Relaxed structures: Sc5AsTe5

Films of Sc5AsTe5 with (100) faces were cut to different thicknesses. Each has the bulk's composition, and bare surfaces. Indices refer to the conventional cell of the ordered crystal (C2/m). The in-plane lattice was held at the bulk's, and all atoms relaxed.

The (100) surface of Sc5AsTe5 (C2/m), 6.0 Å film, relaxed in r2SCAN:
11
Lattice="5.8047 0 0 0 8.1613 0 0 0 17.0839" pbc="T T F"
Te 2.902 4.112 6.311
Te 2.902 8.064 6.311
Sc 0 4.146 6.789
Sc 0 8.03 6.789
Te 0 2.007 8.542
As 0 6.088 8.542
Sc 2.902 6.088 8.542
Sc 0 4.146 10.295
Sc 0 8.03 10.295
Te 2.902 4.112 10.773
Te 2.902 8.064 10.773

The (100) surface of Sc5AsTe5 (C2/m), 6.0 Å film, relaxed in PBEsol:
11
Lattice="5.7225 0 0 0 8.0398 0 0 0 17.0839" pbc="T T F"
Te 2.861 4.028 6.338
Te 2.861 7.966 6.338
Sc 0 4.088 6.788
Sc 0 7.906 6.788
Te 0 1.977 8.542
As 0 5.997 8.542
Sc 2.861 5.997 8.542
Sc 0 4.088 10.296
Sc 0 7.906 10.296
Te 2.861 4.028 10.746
Te 2.861 7.966 10.746

The (100) surface of Sc5AsTe5 (C2/m), 12.0 Å film, relaxed in r2SCAN:
22
Lattice="5.8047 0 0 0 8.1613 0 0 0 23.1021" pbc="T T F"
Te 2.902 4.076 6.229
Te 2.902 8.111 6.227
Sc 0 4.14 6.809
Sc 0 8.02 6.808
Sc 2.902 6.105 8.306
Te 0 1.996 8.546
As 0 6.08 8.552
Te 2.902 4.019 10.446
Sc 0 4.14 10.481
Sc 0 8.01 10.478
Te 2.902 8.095 10.537
Te 0 2.007 12.565
Sc 2.902 2.092 12.624
Sc 2.902 5.961 12.621
Te 0 6.083 12.657
As 2.902 4.022 14.55
Te 2.902 8.106 14.556
Sc 0 3.997 14.796
Sc 2.902 2.082 16.294
Sc 2.902 5.961 16.293
Te 0 1.991 16.875
Te 0 6.026 16.874

The (100) surface of Sc5AsTe5 (C2/m), 12.0 Å film, relaxed in PBEsol:
22
Lattice="5.7225 0 0 0 8.0398 0 0 0 23.1021" pbc="T T F"
Te 2.861 3.992 6.327
Te 2.861 8.02 6.334
Sc 0 4.08 6.872
Sc 0 7.903 6.889
Sc 2.861 6.015 8.398
Te 0 1.979 8.623
As 0 5.978 8.622
Te 2.861 3.905 10.4
Sc 0 7.885 10.524
Te 2.861 8.021 10.51
Sc 0 4.088 10.57
Sc 2.861 5.864 12.532
Te 0 1.931 12.592
Sc 2.861 2.066 12.578
Te 0 6.047 12.702
As 2.861 3.973 14.48
Te 2.861 7.972 14.479
Sc 0 3.937 14.704
Sc 2.861 2.048 16.213
Sc 2.861 5.872 16.23
Te 0 1.932 16.768
Te 0 5.959 16.775

The (100) surface of Sc5AsTe5 (C2/m), 18.1 Å film, relaxed in r2SCAN:
33
Lattice="5.8047 0 0 0 8.1613 0 0 0 29.1203" pbc="T T F"
Te 2.902 4.068 6.179
Te 2.902 8.109 6.177
Sc 0 4.142 6.737
Sc 0 8.015 6.745
Sc 2.902 6.099 8.246
Te 0 2.002 8.477
As 0 6.07 8.485
Te 2.902 4.024 10.444
Sc 0 4.139 10.402
Sc 0 8.009 10.362
Te 2.902 8.078 10.52
Te 0 1.981 12.48
Sc 2.902 2.081 12.636
Sc 2.902 5.963 12.64
Te 0 6.116 12.567
Sc 0 4.014 14.56
As 2.902 4.014 14.56
Te 2.902 8.095 14.56
Sc 2.902 2.065 16.48
Sc 2.902 5.947 16.484
Te 0 1.913 16.553
Te 0 6.047 16.64
Te 2.902 8.111 18.6
Sc 0 3.889 18.719
Te 2.902 4.004 18.677
Sc 0 0.019 18.759
As 0 1.958 20.635
Te 0 6.027 20.644
Sc 2.902 1.929 20.874
Sc 0 0.014 22.376
Sc 0 3.886 22.384
Te 2.902 3.96 22.942
Te 2.902 8.081 22.943

The (100) surface of Sc5AsTe5 (C2/m), 18.1 Å film, relaxed in PBEsol:
33
Lattice="5.7225 0 0 0 8.0398 0 0 0 29.1203" pbc="T T F"
Te 2.861 3.984 6.335
Te 2.861 8.019 6.339
Sc 0 4.084 6.85
Sc 0 7.899 6.875
Sc 2.861 6.011 8.394
Te 0 1.986 8.603
As 0 5.972 8.607
Te 2.861 3.921 10.468
Sc 0 4.088 10.542
Sc 0 7.89 10.459
Te 2.861 7.997 10.562
Te 0 1.91 12.556
Sc 2.861 5.864 12.635
Sc 2.861 2.057 12.66
Te 0 6.077 12.659
Sc 0 3.954 14.56
As 2.861 3.954 14.56
Te 2.861 7.974 14.56
Te 0 1.832 16.461
Sc 2.861 2.044 16.485
Sc 2.861 5.852 16.46
Te 0 5.998 16.564
Sc 0 3.821 18.579
Te 2.861 7.951 18.558
Sc 0 0.019 18.661
Te 2.861 3.987 18.652
As 0 1.937 20.513
Te 0 5.922 20.517
Sc 2.861 1.898 20.726
Sc 0 0.009 22.245
Sc 0 3.825 22.27
Te 2.861 3.924 22.786
Te 2.861 7.93 22.781
